Relaxed structures: SrRuO3

Hydrostatic pressure was applied to SrRuO3. The atoms and the lattice relaxed at each pressure.

SrRuO3 (Pm-3m), at 2.5 GPa, spin-polarized, relaxed in PBE:
{"group": "Pm-3m", "cell": {"a": 3.943}, "sites": [["O", "3d", 0, 0, 0.5], ["Ru", "1a", 0, 0, 0], ["Sr", "1b", 0.5, 0.5, 0.5]]}

SrRuO3 (Pm-3m), at 5 GPa, spin-polarized, relaxed in PBE:
{"group": "Pm-3m", "cell": {"a": 3.925}, "sites": [["O", "3d", 0, 0, 0.5], ["Ru", "1a", 0, 0, 0], ["Sr", "1b", 0.5, 0.5, 0.5]]}

SrRuO3 (Pm-3m), at 7.5 GPa, spin-polarized, relaxed in PBE:
{"group": "Pm-3m", "cell": {"a": 3.908}, "sites": [["O", "3d", 0, 0, 0.5], ["Ru", "1a", 0, 0, 0], ["Sr", "1b", 0.5, 0.5, 0.5]]}

SrRuO3 (Pm-3m), at 10 GPa, spin-polarized, relaxed in PBE:
{"group": "Pm-3m", "cell": {"a": 3.893}, "sites": [["O", "3d", 0, 0, 0.5], ["Ru", "1a", 0, 0, 0], ["Sr", "1b", 0.5, 0.5, 0.5]]}
